LiZrTa (P63/mmc)

LiZrTa was derived from LiScTa (P63/mmc; itself made from Ti2Ga by substitution) by replacing Sc by Zr.

How was it computed?
The DFT code relaxed the cell in PBE, with the DFT code's soft PAW datasets, plane waves to 420 eV, Gaussian smearing of 0.1 eV. A copy was also relaxed with the machine-learned potential PET-OMat-S and r2SCAN.

Computing times, on virtual CPUs of a shared Intel Xeon (Granite Rapids) server
Method | k-points | One run
PBE | 10×10×8 | 31 s on 1 CPU
r2SCAN | 10×10×8 | 78 s on 1 CPU
PET-OMat-S | n/a | under 1 s on 1 CPU
One run is the wall time to compute the 6-atom cell from scratch, at fixed geometry with those k-points, plus any analysis of its bands, orbitals and charges, which differs between methods.

The density of states is a broadened average over interpolated bands, and can be 20% or more from the value at the Fermi level itself.

Where are the atoms?
The crystal is hexagonal (P63/mmc). Its primitive cell in extended XYZ format, in Å:
6
Lattice="4.7583 0 0 -2.3791 4.1208 0 0 0 5.5575" pbc="T T T"
Li 2.379 1.374 4.168
Li 0 2.747 1.389
Zr 2.379 1.374 1.389
Zr 0 2.747 4.168
Ta 0 0 0
Ta 0 0 2.779

What does the calculation predict?
Property | PBE | PET-OMat-S | r2SCAN
Formation energy (eV/atom) | 0.343 | 0.305 | 0.396
Volume per atom (Å³) | 18.16 | 18.04 | 18.09
Bulk modulus (GPa) | n/a | 92 | n/a
Density of states at E_F (states/eV per atom) | 1.45 | n/a | 1.37

It has no band gap in PBE, and the states at the Fermi level are mainly Zr d and Ta d.

What is known of its stability?
At 0 K, PET-OMat-S finds no imaginary vibration in a supercell of 48 atoms. In PBE it is unstable against its elements.